Relaxed structures: Ta5Nb3C4

The amount of W in Ta5Nb3C4 was varied, by putting it in place of one Nb atom (site 1 of 3) in cells of 36 and 24 atoms. In each cell the atoms and the lattice relaxed.

Ta5Nb3C4 (Cm), relaxed in PBEsol:
{"group": "Cm", "cell": {"a": 11.232, "b": 3.101, "c": 10.744, "beta": 118.59}, "sites": [["C", "2a", 0.0002, 0, 0.4989], ["C", "2a", 0.0003, 0.5, 0.7507], ["C", "2a", 0.0004, 0, 0.0009], ["C", "2a", 0.4998, 0, 0.2498], ["Nb", "2a", 0.1249, 0, 0.7292], ["Nb", "2a", 0.3745, 0, 0.5203], ["Nb", "2a", 0.3746, 0.5, 0.7708], ["Ta", "2a", 0.1257, 0.5, 0.4792], ["Ta", "2a", 0.1261, 0.5, 0.9801], ["Ta", "2a", 0.1264, 0, 0.2301], ["Ta", "2a", 0.3733, 0.5, 0.2696], ["Ta", "2a", 0.3737, 0, 0.0205]]}

Ta5Nb3C4 (Cm), relaxed in HSE06:
{"group": "Cm", "cell": {"a": 11.263, "b": 3.108, "c": 10.766, "beta": 118.55}, "sites": [["C", "2a", 0.0002, 0.5, 0.7505], ["C", "2a", 0.0002, 0, 0.4992], ["C", "2a", 0.0003, 0, 0.0007], ["C", "2a", 0.4998, 0, 0.2498], ["Nb", "2a", 0.1247, 0, 0.7291], ["Nb", "2a", 0.3748, 0, 0.5205], ["Nb", "2a", 0.3748, 0.5, 0.7708], ["Ta", "2a", 0.1256, 0.5, 0.4793], ["Ta", "2a", 0.1259, 0.5, 0.9797], ["Ta", "2a", 0.1262, 0, 0.2299], ["Ta", "2a", 0.3735, 0.5, 0.2699], ["Ta", "2a", 0.3739, 0, 0.0205]]}

W substituting for Nb (site 1 of 3) in Ta5Nb3C4 (Cm), 11.1% W, relaxed in r2SCAN:
36
Lattice="5.6298 -4.6728 0.0027 -5.6298 -4.6728 -0.0027 -0.4606 4.6728 -9.4717" pbc="T T T"
C -0.462 -1.561 -9.462
C -0.462 1.561 -9.462
Ta -1.991 -3.119 -9.287
Ta -1.991 0 -9.277
Ta -1.991 3.119 -9.287
Ta -0.223 -4.673 -7.313
Ta -0.226 -1.557 -7.288
Ta -0.226 1.557 -7.288
C -1.757 -3.115 -7.114
C 3.873 -1.558 -7.111
C -1.756 0 -7.099
Ta 2.344 -3.116 -6.916
Ta -3.286 -1.557 -6.918
Ta 2.343 0 -6.92
Ta -1.523 -3.12 -4.944
Ta 4.107 -1.553 -4.942
Ta -1.512 0 -4.91
C 2.598 -3.114 -4.742
C -3.031 -1.559 -4.745
C 2.591 0 -4.749
Nb 1.061 -4.673 -4.543
Nb -4.574 -3.119 -4.539
Nb 1.055 -1.554 -4.536
Nb -2.817 -4.673 -2.569
Nb 2.817 -3.116 -2.555
Nb -2.813 -1.557 -2.558
C 1.293 -4.673 -2.354
C -4.351 -3.132 -2.358
C 1.279 -1.541 -2.356
Nb -0.231 -6.239 -2.175
Nb -0.231 -3.107 -2.175
W -0.191 0 -2.151
Ta 1.53 -7.786 -0.191
Ta 1.516 -4.673 -0.183
Ta 1.53 -1.56 -0.191
C 0.001 0 -0.015

W substituting for Nb (site 1 of 3) in Ta5Nb3C4 (Cm), 11.1% W, relaxed in PBEsol:
36
Lattice="5.6018 -4.6459 0.0031 -5.6018 -4.6459 -0.0031 -0.459 4.6459 -9.4169" pbc="T T T"
C -0.461 -1.552 -9.41
C -0.461 1.552 -9.41
Ta -1.98 -3.101 -9.236
Ta -1.981 0 -9.226
Ta -1.98 3.101 -9.236
Ta -0.225 -4.646 -7.268
Ta -0.227 -1.548 -7.245
Ta -0.227 1.548 -7.245
C -1.748 -3.097 -7.072
C 3.854 -1.549 -7.069
C -1.747 0 -7.058
Ta 2.334 -3.098 -6.875
Ta -3.268 -1.547 -6.878
Ta 2.333 0 -6.879
Ta -1.515 -3.102 -4.913
Ta 4.086 -1.544 -4.91
Ta -1.506 0 -4.878
C 2.582 -3.096 -4.712
C -3.02 -1.55 -4.715
C 2.576 0 -4.718
Nb 1.059 -4.646 -4.515
Nb -4.547 -3.101 -4.512
Nb 1.054 -1.545 -4.509
Nb -2.806 -4.646 -2.556
Nb 2.799 -3.099 -2.542
Nb -2.803 -1.547 -2.545
C 1.286 -4.646 -2.343
C -4.328 -3.112 -2.348
C 1.274 -1.534 -2.345
Nb -0.228 -6.203 -2.163
Nb -0.228 -3.089 -2.163
W -0.188 0 -2.142
Ta 1.52 -7.74 -0.19
Ta 1.507 -4.646 -0.183
Ta 1.52 -1.551 -0.19
C 0.001 0 -0.016

W substituting for Nb (site 1 of 3) in Ta5Nb3C4 (Cm), 11.1% W, relaxed in HSE06:
36
Lattice="5.6196 -4.6555 0.0069 -5.6196 -4.6555 -0.0069 -0.4669 4.6555 -9.4376" pbc="T T T"
C -0.468 -1.555 -9.433
C -0.468 1.555 -9.433
Ta -1.991 -3.107 -9.256
Ta -1.991 3.107 -9.256
Ta -1.991 0 -9.247
Ta -0.233 -4.656 -7.287
Ta -0.235 -1.551 -7.262
Ta -0.235 1.551 -7.262
C -1.758 -3.103 -7.088
C 3.861 -1.552 -7.081
C -1.757 0 -7.074
Ta 2.338 -3.105 -6.885
Ta -3.281 -1.551 -6.892
Ta 2.338 0 -6.888
Ta -1.526 -3.108 -4.924
Ta 4.094 -1.547 -4.917
Ta -1.515 0 -4.891
C 2.586 -3.103 -4.717
C -3.034 -1.553 -4.724
C 2.579 0 -4.723
Nb 1.062 -4.656 -4.523
Nb -4.562 -3.107 -4.523
Nb 1.057 -1.548 -4.516
Nb -2.82 -4.656 -2.565
Nb -2.817 -1.552 -2.553
Nb 2.802 -3.103 -2.546
C -4.343 -3.118 -2.358
C 1.276 -1.537 -2.351
C 1.289 -4.655 -2.35
Nb -0.227 -6.215 -2.168
Nb -0.227 -3.096 -2.168
W -0.189 0 -2.145
Ta 1.523 -7.757 -0.192
Ta 1.511 -4.656 -0.184
Ta 1.523 -1.554 -0.192
C 0.002 0 -0.017

W substituting for Nb (site 1 of 3) in Ta5Nb3C4 (Cm), 16.7% W, relaxed in r2SCAN:
24
Lattice="-5.6203 1.5594 -0.0028 -0.0036 6.2245 -0.0019 -0.4582 -1.553 -9.4649" pbc="T T T"
C -0.459 1.556 -9.458
Ta -1.987 0 -9.28
Ta -1.987 3.118 -9.283
Ta -5.847 3.115 -7.289
Ta -5.85 6.232 -7.303
C -1.753 0.002 -7.101
C -1.756 3.116 -7.111
Ta -3.28 1.559 -6.915
Ta -3.283 4.675 -6.916
Ta -1.507 0.003 -4.913
Ta -1.525 3.119 -4.943
C -3.027 1.559 -4.742
C -3.033 4.674 -4.744
Nb -4.57 3.113 -4.532
Nb -4.571 6.231 -4.537
Nb -2.79 1.56 -2.563
Nb -2.809 4.683 -2.56
C -4.344 3.099 -2.356
C -4.345 6.244 -2.355
W -0.198 -0.006 -2.153
Nb -0.241 3.105 -2.176
Ta -4.094 3.113 -0.196
Ta -4.105 6.226 -0.192
C 0 0 -0.013

W substituting for Nb (site 1 of 3) in Ta5Nb3C4 (Cm), 16.7% W, relaxed in PBEsol:
24
Lattice="-5.5923 1.5484 -0.003 -0.0008 6.1906 0 -0.4578 -1.5476 -9.4162" pbc="T T T"
C -0.458 1.545 -9.411
Ta -1.977 -0.001 -9.232
Ta -1.976 3.099 -9.235
Ta -5.821 3.093 -7.251
Ta -5.821 6.192 -7.263
C -1.745 -0.001 -7.064
C -1.747 3.096 -7.072
Ta -3.263 1.548 -6.877
Ta -3.264 4.647 -6.878
Ta -1.502 -0.002 -4.886
Ta -1.517 3.097 -4.916
C -3.015 1.548 -4.715
C -3.02 4.645 -4.716
Nb -4.542 3.095 -4.506
Nb -4.542 6.196 -4.51
Nb -2.781 1.546 -2.552
Nb -2.798 4.652 -2.548
C -4.321 3.081 -2.346
C -4.321 6.207 -2.344
Nb -0.235 3.091 -2.162
W -0.195 -0.003 -2.141
Ta -4.075 3.094 -0.196
Ta -4.084 6.188 -0.191
C -0.001 0.001 -0.014

W substituting for Nb (site 1 of 3) in Ta5Nb3C4 (Cm), 16.7% W, relaxed in HSE06:
24
Lattice="-5.607 1.5507 -0.0069 0.0004 6.2042 0.0041 -0.4677 -1.5573 -9.4345" pbc="T T T"
C -0.467 1.542 -9.43
Ta -1.989 -0.005 -9.25
Ta -1.988 3.101 -9.251
Ta -5.843 3.092 -7.269
Ta -5.843 6.198 -7.28
C -1.756 -0.005 -7.078
C -1.757 3.098 -7.084
Ta -3.276 1.548 -6.888
Ta -3.277 4.653 -6.886
Ta -1.51 -0.007 -4.895
Ta -1.526 3.099 -4.921
C -3.028 1.547 -4.721
C -3.032 4.652 -4.72
Nb -4.556 3.1 -4.514
Nb -4.554 6.208 -4.516
Nb -2.792 1.548 -2.558
Nb -2.81 4.658 -2.552
C -4.334 3.086 -2.354
C -4.333 6.217 -2.35
Nb -0.235 3.097 -2.165
W -0.197 -0.004 -2.148
Ta -4.087 3.096 -0.201
Ta -4.095 6.2 -0.196
C -0.001 0.001 -0.016
